Relaxed structures: VWMoGe6

Films of VWMoGe6 with (100) faces were cut to different thicknesses. Each has the bulk's composition, and bare surfaces. Indices refer to the conventional cell of the ordered crystal (Fmm2). The in-plane lattice was held at the bulk's, and all atoms relaxed.

VWMoGe6 (Fmm2), relaxed in PBEsol (VASP):
{"group": "Fmm2", "cell": {"a": 4.646, "b": 8.181, "c": 13.929}, "sites": [["Ge", "8c", 0, 0.162, 0.167], ["Ge", "8c", 0, 0.1621, 0.8316], ["Ge", "8c", 0, 0.1621, 0.5014], ["Mo", "4a", 0, 0, 0.3339], ["V", "4a", 0, 0, 0.6668], ["W", "4a", 0, 0, 0.9993]]}

The (100) surface of VWMoGe6 (Fmm2), 4.6 Å film, relaxed in r2SCAN (VASP):
18
Lattice="8.1114 -0.0163 0 -3.9634 7.0772 0 0 0 15.3234" pbc="T T F"
Ge 0.816 1.33 6.187
Ge 3.384 5.7 6.187
Ge 3.398 1.231 6.353
Ge 4.728 3.493 6.353
Ge -0.731 3.499 6.474
Ge 0.736 5.996 6.474
V 6.359 1.013 6.738
Mo -1.967 5.904 6.738
W 1.943 3.608 7.013
W 7.98 0.061 8.31
Mo 4.07 2.358 8.585
V 0.322 4.56 8.585
Ge -1.338 2.466 8.849
Ge 1.343 7.029 8.849
Ge -2.639 4.777 8.971
Ge -1.31 7.04 8.971
Ge 1.31 2.17 9.136
Ge 2.89 4.86 9.136

The (100) surface of VWMoGe6 (Fmm2), 4.6 Å film, relaxed in PBEsol (VASP):
18
Lattice="8.077 -0.0008 0 -3.9331 7.0547 0 0 0 15.3234" pbc="T T F"
Ge 0.811 1.305 6.228
Ge 3.399 5.71 6.228
Ge 3.392 1.218 6.358
Ge 4.732 3.498 6.358
Ge -0.727 3.486 6.454
Ge 0.744 5.992 6.454
V 6.313 1.035 6.778
Mo -1.953 5.891 6.751
W 1.936 3.607 6.98
W 7.941 0.079 8.344
V 0.308 4.563 8.546
Mo 4.052 2.364 8.573
Ge -1.327 2.465 8.869
Ge 1.345 7.013 8.869
Ge -2.613 4.746 8.966
Ge -1.273 7.026 8.966
Ge 1.327 2.183 9.095
Ge 2.883 4.832 9.095

The (100) surface of VWMoGe6 (Fmm2), 7.0 Å film, spin-polarized, relaxed in r2SCAN (VASP):
27
Lattice="8.1114 -0.0163 0 -3.9634 7.0772 0 0 0 17.6467" pbc="T T F"
Ge 0.69 1.117 6.409
Ge 3.393 1.243 6.399
Ge 4.715 3.492 6.399
Ge -0.58 3.615 6.415
Ge 0.708 5.807 6.415
Ge 3.508 5.915 6.409
V 6.098 1.167 6.596
Mo -1.95 5.895 6.646
W 2.066 3.535 6.664
W 8.09 -0.004 8.823
Ge 1.405 2.344 8.823
Mo 4.115 2.331 8.823
Ge -1.318 2.368 8.823
Ge -2.643 4.735 8.823
V 0.069 4.708 8.823
Ge 2.784 4.692 8.823
Ge -1.275 7.064 8.823
Ge 1.438 7.06 8.823
W 2.066 3.535 10.982
Mo -1.95 5.895 11.001
V 6.098 1.167 11.05
Ge 0.69 1.117 11.238
Ge 3.393 1.243 11.248
Ge 4.715 3.492 11.248
Ge -0.58 3.615 11.231
Ge 0.708 5.807 11.231
Ge 3.508 5.915 11.238

The (100) surface of VWMoGe6 (Fmm2), 7.0 Å film, spin-polarized, relaxed in PBEsol (VASP):
27
Lattice="8.077 -0.0008 0 -3.9331 7.0547 0 0 0 17.6467" pbc="T T F"
Ge 0.667 1.115 6.4
Ge 3.409 1.249 6.4
Ge 4.713 3.469 6.4
Ge 3.495 5.929 6.4
Ge -0.592 3.583 6.454
Ge 0.726 5.827 6.454
V 6.081 1.172 6.668
W 2.045 3.543 6.694
Mo -1.921 5.872 6.687
W 8.066 0.006 8.823
Ge 1.393 2.34 8.823
Mo 4.093 2.34 8.823
Ge -1.311 2.357 8.823
Ge -2.614 4.704 8.823
V 0.082 4.696 8.823
Ge 2.778 4.698 8.823
Ge -1.237 7.047 8.823
Ge 1.446 7.052 8.823
V 6.081 1.172 10.978
W 2.045 3.543 10.953
Mo -1.921 5.872 10.96
Ge 0.667 1.115 11.247
Ge 3.409 1.249 11.247
Ge 4.713 3.469 11.247
Ge -0.592 3.583 11.192
Ge 0.726 5.827 11.192
Ge 3.495 5.929 11.247

The (100) surface of VWMoGe6 (Fmm2), 9.3 Å film, spin-polarized, relaxed in r2SCAN (VASP):
36
Lattice="8.1114 -0.0163 0 -3.9634 7.0772 0 0 0 19.9701" pbc="T T F"
Ge 0.699 1.11 6.385
Ge 3.388 1.251 6.378
Ge 4.705 3.493 6.378
Ge -0.583 3.613 6.407
Ge 0.708 5.811 6.407
Ge 3.519 5.91 6.385
V 6.098 1.166 6.576
W 2.058 3.54 6.632
Mo -1.942 5.89 6.614
Ge 5.41 -0.004 8.808
W 8.103 -0.012 8.844
Mo 4.1 2.34 8.844
Ge 6.785 2.337 8.808
Ge 1.401 2.364 8.797
Ge -2.635 4.738 8.789
V 0.062 4.712 8.825
Ge 2.765 4.686 8.797
Ge -1.273 7.056 8.789
V 6.1 1.166 11.145
W 2.066 3.535 11.126
Mo -1.937 5.887 11.126
Ge 0.691 1.156 11.173
Ge 3.402 1.191 11.181
Ge -0.627 3.543 11.162
Ge 4.764 3.509 11.181
Ge 0.748 5.883 11.162
Ge 3.475 5.894 11.173
W 8.096 -0.007 13.338
Mo 4.095 2.343 13.356
V 0.061 4.713 13.394
Ge 5.455 0.066 13.563
Ge 6.746 2.264 13.563
Ge 1.445 2.379 13.585
Ge 2.773 4.641 13.585
Ge -2.65 4.798 13.592
Ge -1.333 7.04 13.592

The (100) surface of VWMoGe6 (Fmm2), 9.3 Å film, spin-polarized, relaxed in PBEsol (VASP):
36
Lattice="8.077 -0.0008 0 -3.9331 7.0547 0 0 0 19.9701" pbc="T T F"
Ge 0.666 1.114 6.406
Ge 3.407 1.253 6.405
Ge 4.708 3.468 6.405
Ge 3.495 5.929 6.406
Ge -0.59 3.582 6.454
Ge 0.728 5.825 6.454
V 6.077 1.174 6.615
Mo -1.928 5.877 6.636
W 2.054 3.538 6.65
Ge 5.393 0.017 8.814
Ge 6.755 2.334 8.814
Ge 1.389 2.367 8.807
Ge -2.6 4.713 8.797
V 0.073 4.701 8.836
Ge 2.753 4.688 8.807
Ge -1.239 7.03 8.797
W 8.075 0 8.851
Mo 4.083 2.345 8.858
V 6.078 1.173 11.134
W 2.07 3.528 11.119
Mo -1.922 5.873 11.112
Ge 0.681 1.161 11.163
Ge 3.405 1.186 11.173
Ge -0.612 3.545 11.157
Ge 4.766 3.502 11.173
Ge 0.75 5.862 11.157
Ge 3.461 5.894 11.163
W 8.059 0.01 13.32
Mo 4.077 2.349 13.334
V 0.072 4.702 13.355
Ge 5.415 0.054 13.516
Ge 6.733 2.297 13.516
Ge 1.423 2.402 13.564
Ge 2.738 4.641 13.564
Ge -2.598 4.781 13.565
Ge -1.297 6.996 13.565
